Relaxed structures: MgZn3S3Te

Shear strain was applied to MgZn3S3Te between [0001] and [1-100]. The strain is the decrease of the right angle between them, in hundredths of a radian. Indices refer to the conventional cell of the ordered crystal (P3m1). Only the atoms relaxed in the strained cells.

MgZn3S3Te (P3m1), relaxed in r2SCAN (VASP):
{"group": "P3m1", "cell": {"a": 3.993, "c": 26.069}, "sites": [["Mg", "1a", 0, 0, 0.4921], ["Mg", "1a", 0, 0, 0.9926], ["S", "1a", 0, 0, 0.0869], ["S", "1a", 0, 0, 0.3461], ["S", "1a", 0, 0, 0.8467], ["S", "1b", "1/3", "2/3", 0.7309], ["S", "1c", "2/3", "1/3", 0.4624], ["S", "1c", "2/3", "1/3", 0.963], ["Te", "1a", 0, 0, 0.5991], ["Te", "1b", "1/3", "2/3", 0.2152], ["Zn", "1a", 0, 0, 0.2571], ["Zn", "1a", 0, 0, 0.7568], ["Zn", "1b", "1/3", "2/3", 0.1138], ["Zn", "1b", "1/3", "2/3", 0.6417], ["Zn", "1c", "2/3", "1/3", 0.3726], ["Zn", "1c", "2/3", "1/3", 0.8732]]}

MgZn3S3Te (P3m1), relaxed in PBEsol (VASP):
{"group": "P3m1", "cell": {"a": 3.97, "c": 25.98}, "sites": [["Mg", "1a", 0, 0, 0.4922], ["Mg", "1a", 0, 0, 0.9929], ["S", "1a", 0, 0, 0.0875], ["S", "1a", 0, 0, 0.3458], ["S", "1a", 0, 0, 0.8467], ["S", "1b", "1/3", "2/3", 0.7312], ["S", "1c", "2/3", "1/3", 0.4616], ["S", "1c", "2/3", "1/3", 0.9626], ["Te", "1a", 0, 0, 0.5994], ["Te", "1b", "1/3", "2/3", 0.215], ["Zn", "1a", 0, 0, 0.257], ["Zn", "1a", 0, 0, 0.7569], ["Zn", "1b", "1/3", "2/3", 0.114], ["Zn", "1b", "1/3", "2/3", 0.6423], ["Zn", "1c", "2/3", "1/3", 0.372], ["Zn", "1c", "2/3", "1/3", 0.873]]}

MgZn3S3Te (P3m1), +2.25% shear strain between [0001] and [1-100], relaxed in r2SCAN (VASP):
{"group": "Cm", "cell": {"a": 6.916, "b": 3.993, "c": 26.07, "beta": 91.29}, "sites": [["Mg", "2a", 0.0027, 0, 0.9927], ["Mg", "2a", 0.0073, 0, 0.4921], ["S", "2a", 0.0001, 0, 0.0869], ["S", "2a", 0.0029, 0, 0.346], ["S", "2a", 0.1603, 0.5, 0.7309], ["S", "2a", 0.3341, 0, 0.963], ["S", "2a", 0.3387, 0, 0.4623], ["S", "2a", 0.4986, 0.5, 0.8468], ["Te", "2a", 0.1661, 0.5, 0.2151], ["Te", "2a", 0.4914, 0.5, 0.5991], ["Zn", "2a", 0.0024, 0, 0.2569], ["Zn", "2a", 0.1607, 0.5, 0.6418], ["Zn", "2a", 0.1684, 0.5, 0.1137], ["Zn", "2a", 0.3338, 0, 0.8733], ["Zn", "2a", 0.3378, 0, 0.3725], ["Zn", "2a", 0.4949, 0.5, 0.7569]]}

MgZn3S3Te (P3m1), +2.25% shear strain between [0001] and [1-100], relaxed in PBEsol (VASP):
{"group": "Cm", "cell": {"a": 6.877, "b": 3.97, "c": 25.982, "beta": 91.29}, "sites": [["Mg", "2a", 0.0034, 0, 0.993], ["Mg", "2a", 0.0081, 0, 0.4923], ["S", "2a", 0.0019, 0, 0.3458], ["S", "2a", 0.1629, 0.5, 0.7312], ["S", "2a", 0.3348, 0, 0.9625], ["S", "2a", 0.3393, 0, 0.4616], ["S", "2a", 0.4985, 0.5, 0.0875], ["S", "2a", 0.4992, 0.5, 0.8467], ["Te", "2a", 0.1645, 0.5, 0.215], ["Te", "2a", 0.4906, 0.5, 0.5994], ["Zn", "2a", 0.0009, 0, 0.257], ["Zn", "2a", 0.16, 0.5, 0.6423], ["Zn", "2a", 0.1668, 0.5, 0.114], ["Zn", "2a", 0.3341, 0, 0.873], ["Zn", "2a", 0.3368, 0, 0.372], ["Zn", "2a", 0.4982, 0.5, 0.7569]]}

MgZn3S3Te (P3m1), +4.5% shear strain between [0001] and [1-100], relaxed in r2SCAN (VASP):
{"group": "Cm", "cell": {"a": 6.917, "b": 3.993, "c": 26.075, "beta": 92.58}, "sites": [["Mg", "2a", 0.0029, 0, 0.9927], ["Mg", "2a", 0.0202, 0, 0.4925], ["S", "2a", 0.0011, 0, 0.0869], ["S", "2a", 0.0136, 0, 0.3461], ["S", "2a", 0.1503, 0.5, 0.7308], ["S", "2a", 0.3323, 0, 0.9629], ["S", "2a", 0.3499, 0, 0.4625], ["S", "2a", 0.4924, 0.5, 0.8466], ["Te", "2a", 0.17, 0.5, 0.2152], ["Te", "2a", 0.4742, 0.5, 0.5987], ["Zn", "2a", 0.0095, 0, 0.2571], ["Zn", "2a", 0.1455, 0.5, 0.6416], ["Zn", "2a", 0.1713, 0.5, 0.1138], ["Zn", "2a", 0.3292, 0, 0.8732], ["Zn", "2a", 0.3506, 0, 0.3727], ["Zn", "2a", 0.487, 0.5, 0.7567]]}

MgZn3S3Te (P3m1), +4.5% shear strain between [0001] and [1-100], relaxed in PBEsol (VASP):
{"group": "Cm", "cell": {"a": 6.879, "b": 3.97, "c": 25.986, "beta": 92.58}, "sites": [["Mg", "2a", 0.0032, 0, 0.9929], ["Mg", "2a", 0.0266, 0, 0.4928], ["S", "2a", 0.015, 0, 0.3459], ["S", "2a", 0.1491, 0.5, 0.7311], ["S", "2a", 0.3323, 0, 0.9625], ["S", "2a", 0.3557, 0, 0.4618], ["S", "2a", 0.4911, 0.5, 0.8466], ["S", "2a", 0.4993, 0.5, 0.0875], ["Te", "2a", 0.1706, 0.5, 0.215], ["Te", "2a", 0.4701, 0.5, 0.5989], ["Zn", "2a", 0.0102, 0, 0.2572], ["Zn", "2a", 0.1417, 0.5, 0.6421], ["Zn", "2a", 0.1694, 0.5, 0.114], ["Zn", "2a", 0.3279, 0, 0.8729], ["Zn", "2a", 0.3517, 0, 0.3721], ["Zn", "2a", 0.4861, 0.5, 0.7568]]}

MgZn3S3Te (P3m1), +6.75% shear strain between [0001] and [1-100], relaxed in r2SCAN (VASP):
{"group": "Cm", "cell": {"a": 6.919, "b": 3.993, "c": 26.084, "beta": 93.87}, "sites": [["Mg", "2a", 0.0074, 0, 0.9927], ["Mg", "2a", 0.0321, 0, 0.493], ["S", "2a", 0.0016, 0, 0.0868], ["S", "2a", 0.0161, 0, 0.3462], ["S", "2a", 0.1434, 0.5, 0.7306], ["S", "2a", 0.3347, 0, 0.963], ["S", "2a", 0.3598, 0, 0.4627], ["S", "2a", 0.4885, 0.5, 0.8466], ["Te", "2a", 0.1681, 0.5, 0.2152], ["Te", "2a", 0.4646, 0.5, 0.5982], ["Zn", "2a", 0.0103, 0, 0.2572], ["Zn", "2a", 0.1383, 0.5, 0.6414], ["Zn", "2a", 0.1732, 0.5, 0.1138], ["Zn", "2a", 0.3263, 0, 0.8732], ["Zn", "2a", 0.3541, 0, 0.3728], ["Zn", "2a", 0.4816, 0.5, 0.7566]]}

MgZn3S3Te (P3m1), +6.75% shear strain between [0001] and [1-100], relaxed in PBEsol (VASP):
{"group": "Cm", "cell": {"a": 6.881, "b": 3.97, "c": 25.995, "beta": 93.87}, "sites": [["Mg", "2a", 0.0041, 0, 0.993], ["Mg", "2a", 0.0478, 0, 0.494], ["S", "2a", 0.0276, 0, 0.3464], ["S", "2a", 0.1362, 0.5, 0.7304], ["S", "2a", 0.331, 0, 0.9623], ["S", "2a", 0.3748, 0, 0.4625], ["S", "2a", 0.4842, 0.5, 0.8462], ["S", "2a", 0.4993, 0.5, 0.0875], ["Te", "2a", 0.1761, 0.5, 0.2153], ["Te", "2a", 0.445, 0.5, 0.5975], ["Zn", "2a", 0.019, 0, 0.2576], ["Zn", "2a", 0.119, 0.5, 0.6414], ["Zn", "2a", 0.1712, 0.5, 0.1143], ["Zn", "2a", 0.323, 0, 0.8727], ["Zn", "2a", 0.3662, 0, 0.3728], ["Zn", "2a", 0.4754, 0.5, 0.7563]]}
